Relaxed structures: Mg5Hg3

One point defect at a time was put into Mg5Hg3: Mg vacancy (8-fold site); Hg-on-Mg antisite (8-fold site); Hg vacancy. The perfect cell has 32 atoms. Its lattice was held, and the atoms relaxed.

Mg5Hg3 (P63/mcm), relaxed in r2SCAN (VASP):
{"group": "P6_3/mcm", "cell": {"a": 8.262, "c": 5.805}, "sites": [["Hg", "6g", 0, 0.3849, 0.75], ["Mg", "4d", "1/3", "2/3", 0], ["Mg", "6g", 0, 0.2573, 0.25]]}

A neutral Mg vacancy (8-fold site) in Mg5Hg3 (P63/mcm), 32-atom cell, relaxed in r2SCAN (VASP):
{"group": "P312", "cell": {"a": 8.262, "c": 11.611}, "sites": [["Hg", "6l", 0.0015, 0.3842, 0.3727], ["Hg", "6l", 0.0026, 0.3907, 0.8816], ["Mg", "1d", "1/3", "2/3", 0.5], ["Mg", "1e", "2/3", "1/3", 0], ["Mg", "1f", "2/3", "1/3", 0.5], ["Mg", "2h", "1/3", "2/3", 0.2362], ["Mg", "2i", "2/3", "1/3", 0.2506], ["Mg", "6l", 0.0002, 0.2612, 0.6247], ["Mg", "6l", 0.0005, 0.2525, 0.126]]}

A neutral Mg vacancy (8-fold site) in Mg5Hg3 (P63/mcm), 32-atom cell, relaxed in PBE (VASP):
{"group": "P312", "cell": {"a": 8.356, "c": 11.745}, "sites": [["Hg", "6l", 0.002, 0.3874, 0.3727], ["Hg", "6l", 0.0032, 0.3926, 0.8821], ["Mg", "1d", "1/3", "2/3", 0.5], ["Mg", "1e", "2/3", "1/3", 0], ["Mg", "1f", "2/3", "1/3", 0.5], ["Mg", "2h", "1/3", "2/3", 0.2365], ["Mg", "2i", "2/3", "1/3", 0.2505], ["Mg", "6l", 0.0002, 0.2478, 0.1266], ["Mg", "6l", 0.2549, 0.0003, 0.6236]]}

A neutral Hg-on-Mg antisite (8-fold site) in Mg5Hg3 (P63/mcm), 32-atom cell, relaxed in r2SCAN (VASP):
{"group": "P312", "cell": {"a": 8.262, "c": 11.611}, "sites": [["Hg", "1c", "1/3", "2/3", 0], ["Hg", "6l", 0.0018, 0.3862, 0.3725], ["Hg", "6l", 0.3859, 0.0098, 0.8702], ["Mg", "1d", "1/3", "2/3", 0.5], ["Mg", "1e", "2/3", "1/3", 0], ["Mg", "1f", "2/3", "1/3", 0.5], ["Mg", "2h", "1/3", "2/3", 0.2457], ["Mg", "2i", "2/3", "1/3", 0.2514], ["Mg", "6l", 0.0001, 0.257, 0.6206], ["Mg", "6l", 0.0041, 0.2611, 0.1213]]}

A neutral Hg-on-Mg antisite (8-fold site) in Mg5Hg3 (P63/mcm), 32-atom cell, relaxed in PBE (VASP):
{"group": "P312", "cell": {"a": 8.356, "c": 11.745}, "sites": [["Hg", "1e", "2/3", "1/3", 0], ["Hg", "6l", 0.3223, 0.0437, 0.8701], ["Hg", "6l", 0.3356, 0.0556, 0.3731], ["Mg", "1a", 0, 0, 0], ["Mg", "1b", 0, 0, 0.5], ["Mg", "1f", "2/3", "1/3", 0.5], ["Mg", "2g", 0, 0, 0.2519], ["Mg", "2i", "2/3", "1/3", 0.2455], ["Mg", "6l", 0.0766, 0.4151, 0.1215], ["Mg", "6l", 0.0833, 0.4163, 0.6214]]}

A neutral Hg vacancy in Mg5Hg3 (P63/mcm), 32-atom cell, relaxed in r2SCAN (VASP):
{"group": "Amm2", "cell": {"a": 11.611, "b": 14.31, "c": 8.262}, "sites": [["Hg", "2a", 0, 0, 0.3857], ["Hg", "4c", 0.2547, 0, 0.6108], ["Hg", "4d", 0, 0.1916, 0.8104], ["Hg", "4e", 0.5, 0.1941, 0.8073], ["Hg", "8f", 0.2527, 0.1918, 0.1921], ["Mg", "2a", 0, 0, 0.7381], ["Mg", "2b", 0.5, 0, 0.736], ["Mg", "4c", 0.2458, 0, 0.2572], ["Mg", "4d", 0, 0.1311, 0.1332], ["Mg", "4e", 0.5, 0.1194, 0.1301], ["Mg", "8f", 0.1252, 0.1669, 0.5016], ["Mg", "8f", 0.2475, 0.1275, 0.8711], ["Mg", "8f", 0.3746, 0.1662, 0.4993]]}

A neutral Hg vacancy in Mg5Hg3 (P63/mcm), 32-atom cell, relaxed in PBE (VASP):
{"group": "Amm2", "cell": {"a": 11.745, "b": 14.472, "c": 8.356}, "sites": [["Hg", "2a", 0, 0, 0.3877], ["Hg", "4c", 0.2544, 0, 0.6074], ["Hg", "4d", 0, 0.193, 0.8082], ["Hg", "4e", 0.5, 0.1932, 0.8111], ["Hg", "8f", 0.2527, 0.1931, 0.1929], ["Mg", "2a", 0, 0, 0.744], ["Mg", "2b", 0.5, 0, 0.734], ["Mg", "4c", 0.2463, 0, 0.2502], ["Mg", "4d", 0, 0.1277, 0.1291], ["Mg", "4e", 0.5, 0.1158, 0.1345], ["Mg", "8f", 0.1253, 0.1668, 0.5008], ["Mg", "8f", 0.2465, 0.1243, 0.8737], ["Mg", "8f", 0.3752, 0.1653, 0.4996]]}
